Crystal record: Al4HfNbC5 (R3m)

This crystal was built from Al4HfZrC5 (R3m; itself made from Al4Hf2C5 by substitution) by replacing Zr by Nb.

We optimised the atoms and lattice with plane-wave PBEsol in VASP, keeping the symmetry. For comparison we relaxed it with the machine-learned potential MACE-MPA-0.

Computing times, on virtual CPUs of a shared server
Method | k-points | One run
PBEsol (VASP) | 10×10×10 | 5.6 min on 2 CPUs
revTPSS (VASP) | 10×10×10 | 9.4 min on 4 CPUs
MACE-MPA-0 | n/a | under 1 s on 1 CPU
One run is the wall time to compute the 11-atom cell from scratch, at fixed geometry with those k-points, plus any analysis of its bands, orbitals and charges, which differs between methods.

The density of states is a broadened average over interpolated bands, and can be 20% or more from the value at the Fermi level itself. The formation energy's elemental references include diamond-cubic C.

Property | PBEsol | MACE-MPA-0
Formation energy (eV/atom) | −0.349 | −0.350
Volume per atom (Å³) | 11.42 | 11.71
Bulk modulus (GPa) | n/a | 207
Density of states within 0.4 eV of E_F (states/eV per atom) | 0.20 | n/a

It has no band gap in PBEsol, and the states at the Fermi level are mainly Nb d and C p.

At 0 K, MACE-MPA-0 finds no imaginary vibration in a supercell of 44 atoms.

data_Al4HfNbC5
_symmetry_space_group_name_H-M 'R3m'
_symmetry_Int_Tables_number 160
_cell_length_a 3.28
_cell_length_b 3.28
_cell_length_c 40.429
_cell_angle_alpha 90
_cell_angle_beta 90
_cell_angle_gamma 120
loop_
_atom_site_label
_atom_site_fract_x
_atom_site_fract_y
_atom_site_fract_z
C1 0 0 0.2679
C2 0 0 0.7316
C3 0 0 0.0012
C4 0 0 0.1351
C5 0 0 0.8642
Al1 0 0 0.9122
Al2 0 0 0.1897
Al3 0 0 0.8103
Al4 0 0 0.0874
Nb1 0 0 0.3649
Hf1 0 0 0.6355